Relaxed structures: CuSbS2

Films of CuSbS2 with (001) faces were cut to different thicknesses. Each has the bulk's composition, and bare surfaces. Indices refer to the conventional cell of the ordered crystal (C2/c). The in-plane lattice was held at the bulk's, and all atoms relaxed.

CuSbS2 (C2/c), relaxed in PBEsol (GPAW):
{"group": "C2/c", "cell": {"a": 7.651, "b": 8.128, "c": 6.418, "beta": 126.34}, "sites": [["Cu", "4e", 0, 0.2865, 0.25], ["S", "8f", 0.2211, 0.3422, 0.7202], ["Sb", "4e", 0, 0.1254, 0.75]]}

CuSbS2 (C2/c), relaxed in r2SCAN (VASP) (doubtful: it relaxed to a cell whose proportions differ from the given one's by over 8%):
{"group": "C2/c", "cell": {"a": 7.617, "b": 9.066, "c": 6.516, "beta": 123.87}, "sites": [["Cu", "4e", 0, 0.0078, 0.25], ["S", "8f", 0.2375, 0.4179, 0.2622], ["Sb", "4e", 0, 0.3906, 0.75]]}

The (001) surface of CuSbS2 (C2/c), 5.3 Å film, relaxed in PBEsol (GPAW):
8
Lattice="5.5786 0.0369 0 -0.374 5.5661 0 0 0 15.9229" pbc="T T F"
S 2.559 1.427 6.464
Sb 2.629 3.917 6.647
S 5.219 4.141 6.718
Cu 0.577 0.62 7.346
Cu 2.004 2.159 8.577
S 2.568 4.241 9.205
Sb 5.157 4.465 9.276
S 0.022 1.352 9.458

The (001) surface of CuSbS2 (C2/c), 5.3 Å film, relaxed in r2SCAN (VASP):
8
Lattice="5.9154 -0.2955 0 -0.7303 5.8775 0 0 0 15.9229" pbc="T T F"
S 2.549 1.436 6.456
Sb 2.72 3.874 6.569
S 5.254 4.008 6.791
Cu 0.643 0.511 7.403
Cu 1.929 2.258 8.52
S 2.503 4.343 9.132
Sb 5.037 4.477 9.354
S 0.023 1.333 9.467

The (001) surface of CuSbS2 (C2/c), 8.0 Å film, relaxed in PBEsol (GPAW):
12
Lattice="5.5786 0.0369 0 -0.374 5.5661 0 0 0 18.5741" pbc="T T F"
S 5.071 4.481 6.622
Sb 2.557 4.078 6.714
S 2.631 1.669 6.98
Cu 0.613 0.86 7.422
S 2.263 4.486 9.241
Cu 2.878 1.209 9.287
S 5.144 1.618 9.333
Sb 5.262 4.214 9.287
Cu 3.06 3.495 11.152
S 2.402 1.422 11.594
Sb -0.006 1.318 11.86
S 4.982 4.385 11.952

The (001) surface of CuSbS2 (C2/c), 8.0 Å film, relaxed in r2SCAN (VASP):
12
Lattice="5.9154 -0.2955 0 -0.7303 5.8775 0 0 0 18.5741" pbc="T T F"
S 4.999 4.441 6.649
Sb 2.536 4.023 6.759
S 2.574 1.625 7.069
Cu 0.548 0.817 7.579
S 2.118 4.611 9.232
Cu 3.02 1.063 9.287
S 5.331 1.406 9.342
Sb -0.462 4.298 9.287
Cu 3.084 3.546 10.995
S 2.427 1.467 11.505
Sb 0.032 1.328 11.815
S 4.982 4.423 11.925

The (001) surface of CuSbS2 (C2/c), 10.6 Å film, relaxed in PBEsol (GPAW):
16
Lattice="5.5786 0.0369 0 -0.374 5.5661 0 0 0 21.2253" pbc="T T F"
S 2.89 1.388 6.324
Sb 2.858 3.907 6.561
S -0.214 4.022 6.59
Cu 0.933 0.489 6.856
Cu 2.171 1.905 8.438
S 2.755 3.979 9.132
S 0.201 1.064 9.203
Sb -0.259 4.117 9.298
Sb 5.423 1.441 11.928
S 4.962 4.495 12.022
S 2.409 1.58 12.093
Cu 2.992 3.654 12.788
Cu 4.231 5.069 14.37
S 5.377 1.537 14.636
Sb 2.306 1.652 14.664
S 2.273 4.171 14.902
